Relaxed structures: Ti2AlN

In Ti2AlN, one Ti atom in 16 was replaced by Li, Cr or Co. All runs used one cell of 32 atoms, in which the atoms and the lattice relaxed.

Li substituting for Ti in Ti2AlN (P63/mmc), 1 in 16, relaxed in r2SCAN:
{"group": "P3m1", "cell": {"a": 5.961, "c": 13.604}, "sites": [["Al", "1a", 0, 0, 0.2514], ["Al", "1c", "2/3", "1/3", 0.7484], ["Al", "3d", 0.0027, 0.5013, 0.2508], ["Al", "3d", 0.1661, 0.3322, 0.7498], ["Li", "1a", 0, 0, 0.583], ["N", "1b", "1/3", "2/3", 0.0009], ["N", "1b", "1/3", "2/3", 0.5016], ["N", "3d", 0.3337, 0.1668, 0.0002], ["N", "3d", 0.3407, 0.1704, 0.4986], ["Ti", "1a", 0, 0, 0.9157], ["Ti", "1c", "2/3", "1/3", 0.0868], ["Ti", "1c", "2/3", "1/3", 0.4117], ["Ti", "3d", 0.0002, 0.5001, 0.9147], ["Ti", "3d", 0.1653, 0.3305, 0.4173], ["Ti", "3d", 0.1668, 0.3335, 0.0861], ["Ti", "3d", 0.5015, 0.003, 0.5826]]}

Li substituting for Ti in Ti2AlN (P63/mmc), 1 in 16, relaxed in PBEsol:
{"group": "P3m1", "cell": {"a": 5.938, "c": 13.513}, "sites": [["Al", "1a", 0, 0, 0.2514], ["Al", "1c", "2/3", "1/3", 0.7483], ["Al", "3d", 0.0026, 0.5013, 0.2507], ["Al", "3d", 0.1665, 0.333, 0.7498], ["Li", "1a", 0, 0, 0.5831], ["N", "1b", "1/3", "2/3", 0.0008], ["N", "1b", "1/3", "2/3", 0.5013], ["N", "3d", 0.3337, 0.1668, 0.0003], ["N", "3d", 0.3401, 0.17, 0.4986], ["Ti", "1a", 0, 0, 0.9162], ["Ti", "1c", "2/3", "1/3", 0.0862], ["Ti", "1c", "2/3", "1/3", 0.4124], ["Ti", "3d", 0.0001, 0.5001, 0.9154], ["Ti", "3d", 0.1654, 0.3307, 0.4179], ["Ti", "3d", 0.1667, 0.3335, 0.0855], ["Ti", "3d", 0.5015, 0.0029, 0.582]]}

Li substituting for Ti in Ti2AlN (P63/mmc), 1 in 16, relaxed in HSE06:
{"group": "P3m1", "cell": {"a": 5.938, "c": 13.539}, "sites": [["Al", "1a", 0, 0, 0.2515], ["Al", "1c", "2/3", "1/3", 0.7482], ["Al", "3d", 0.0028, 0.5014, 0.2506], ["Al", "3d", 0.1654, 0.3309, 0.7499], ["Li", "1a", 0, 0, 0.5835], ["N", "1b", "1/3", "2/3", 0.0007], ["N", "1b", "1/3", "2/3", 0.5018], ["N", "3d", 0.3335, 0.1667, 0.0001], ["N", "3d", 0.3417, 0.1708, 0.4984], ["Ti", "1a", 0, 0, 0.9152], ["Ti", "1c", "2/3", "1/3", 0.0867], ["Ti", "1c", "2/3", "1/3", 0.4116], ["Ti", "3d", 0.0003, 0.5001, 0.9151], ["Ti", "3d", 0.1652, 0.3304, 0.4178], ["Ti", "3d", 0.1667, 0.3334, 0.086], ["Ti", "3d", 0.5012, 0.0024, 0.5822]]}

Cr substituting for Ti in Ti2AlN (P63/mmc), 1 in 16, spin-polarized, relaxed in r2SCAN:
{"group": "P3m1", "cell": {"a": 5.934, "c": 13.608}, "sites": [["Al", "1a", 0, 0, 0.2505], ["Al", "1c", "2/3", "1/3", 0.7497], ["Al", "3d", 0.1647, 0.3294, 0.7486], ["Al", "3d", 0.5001, 0.0002, 0.2505], ["Cr", "1a", 0, 0, 0.5878], ["N", "1b", "1/3", "2/3", 0.5002], ["N", "1b", "1/3", "2/3", 0.9998], ["N", "3d", 0.3324, 0.1662, 0.5015], ["N", "3d", 0.3339, 0.1669, 0.9996], ["Ti", "1a", 0, 0, 0.9148], ["Ti", "1c", "2/3", "1/3", 0.0857], ["Ti", "1c", "2/3", "1/3", 0.4142], ["Ti", "3d", 0.0001, 0.5001, 0.585], ["Ti", "3d", 0.1662, 0.3323, 0.4153], ["Ti", "3d", 0.1669, 0.3338, 0.0855], ["Ti", "3d", 0.5001, 0.0001, 0.9132]]}

Cr substituting for Ti in Ti2AlN (P63/mmc), 1 in 16, spin-polarized, relaxed in PBEsol:
{"group": "P3m1", "cell": {"a": 5.902, "c": 13.497}, "sites": [["Al", "1a", 0, 0, 0.2508], ["Al", "1c", "2/3", "1/3", 0.75], ["Al", "3d", 0.0001, 0.5, 0.2508], ["Al", "3d", 0.1632, 0.3264, 0.747], ["Cr", "1a", 0, 0, 0.5845], ["N", "1b", "1/3", "2/3", 0.5006], ["N", "1b", "1/3", "2/3", 0.9993], ["N", "3d", 0.3321, 0.166, 0.5019], ["N", "3d", 0.3341, 0.1671, 0.9995], ["Ti", "1a", 0, 0, 0.9151], ["Ti", "1c", "2/3", "1/3", 0.0851], ["Ti", "1c", "2/3", "1/3", 0.4161], ["Ti", "3d", 0.0003, 0.5002, 0.5854], ["Ti", "3d", 0.1656, 0.3313, 0.4167], ["Ti", "3d", 0.1669, 0.3337, 0.0849], ["Ti", "3d", 0.5001, 0.0002, 0.9131]]}

Cr substituting for Ti in Ti2AlN (P63/mmc), 1 in 16, spin-polarized, relaxed in HSE06:
{"group": "P3m1", "cell": {"a": 5.915, "c": 13.562}, "sites": [["Al", "1a", 0, 0, 0.2505], ["Al", "1c", "2/3", "1/3", 0.7494], ["Al", "3d", 0.0004, 0.5002, 0.2502], ["Al", "3d", 0.1655, 0.331, 0.7496], ["Cr", "1a", 0, 0, 0.5882], ["N", "1b", "1/3", "2/3", 0.0001], ["N", "1b", "1/3", "2/3", 0.4999], ["N", "3d", 0.3331, 0.1665, 0.5012], ["N", "3d", 0.3338, 0.1669, 0.9997], ["Ti", "1a", 0, 0, 0.9148], ["Ti", "1c", "2/3", "1/3", 0.0855], ["Ti", "1c", "2/3", "1/3", 0.4134], ["Ti", "3d", 0.0003, 0.5001, 0.584], ["Ti", "3d", 0.1664, 0.3328, 0.4154], ["Ti", "3d", 0.1668, 0.3337, 0.0853], ["Ti", "3d", 0.5001, 0.0002, 0.914]]}

Co substituting for Ti in Ti2AlN (P63/mmc), 1 in 16, spin-polarized, relaxed in r2SCAN:
{"group": "P3m1", "cell": {"a": 5.939, "c": 13.579}, "sites": [["Al", "1a", 0, 0, 0.2512], ["Al", "1c", "2/3", "1/3", 0.749], ["Al", "3d", 0.0019, 0.501, 0.2508], ["Al", "3d", 0.1638, 0.3275, 0.7475], ["Co", "1a", 0, 0, 0.5967], ["N", "1b", "1/3", "2/3", 0.5012], ["N", "1b", "1/3", "2/3", 0.9997], ["N", "3d", 0.3344, 0.1672, 0.9994], ["N", "3d", 0.3397, 0.1698, 0.4991], ["Ti", "1a", 0, 0, 0.9153], ["Ti", "1c", "2/3", "1/3", 0.0861], ["Ti", "1c", "2/3", "1/3", 0.4129], ["Ti", "3d", 0.1649, 0.3299, 0.4172], ["Ti", "3d", 0.167, 0.334, 0.0854], ["Ti", "3d", 0.5001, 0.0003, 0.9126], ["Ti", "3d", 0.5005, 0.001, 0.584]]}

Co substituting for Ti in Ti2AlN (P63/mmc), 1 in 16, spin-polarized, relaxed in PBEsol:
{"group": "P3m1", "cell": {"a": 5.909, "c": 13.471}, "sites": [["Al", "1a", 0, 0, 0.2514], ["Al", "1c", "2/3", "1/3", 0.7489], ["Al", "3d", 0.0016, 0.5008, 0.2511], ["Al", "3d", 0.1624, 0.3247, 0.7467], ["Co", "1a", 0, 0, 0.5926], ["N", "1b", "1/3", "2/3", 0.5011], ["N", "1b", "1/3", "2/3", 0.9993], ["N", "3d", 0.3346, 0.1673, 0.9993], ["N", "3d", 0.3382, 0.1691, 0.5003], ["Ti", "1a", 0, 0, 0.9156], ["Ti", "1c", "2/3", "1/3", 0.0855], ["Ti", "1c", "2/3", "1/3", 0.414], ["Ti", "3d", 0.1651, 0.3302, 0.4181], ["Ti", "3d", 0.1671, 0.3341, 0.0848], ["Ti", "3d", 0.5001, 0.0002, 0.9127], ["Ti", "3d", 0.5003, 0.0006, 0.5842]]}

Co substituting for Ti in Ti2AlN (P63/mmc), 1 in 16, spin-polarized, relaxed in HSE06:
{"group": "P3m1", "cell": {"a": 5.924, "c": 13.541}, "sites": [["Al", "1a", 0, 0, 0.2511], ["Al", "1c", "2/3", "1/3", 0.749], ["Al", "3d", 0.0026, 0.5013, 0.2504], ["Al", "3d", 0.1657, 0.3313, 0.7489], ["Co", "1a", 0, 0, 0.5976], ["N", "1b", "1/3", "2/3", 0.0002], ["N", "1b", "1/3", "2/3", 0.5011], ["N", "3d", 0.3343, 0.1671, 0.9996], ["N", "3d", 0.3433, 0.1716, 0.4975], ["Ti", "1a", 0, 0, 0.9156], ["Ti", "1c", "2/3", "1/3", 0.0863], ["Ti", "1c", "2/3", "1/3", 0.4118], ["Ti", "3d", 0.1648, 0.3296, 0.4176], ["Ti", "3d", 0.1668, 0.3337, 0.0854], ["Ti", "3d", 0.5002, 0.0004, 0.9136], ["Ti", "3d", 0.5005, 0.0009, 0.5829]]}
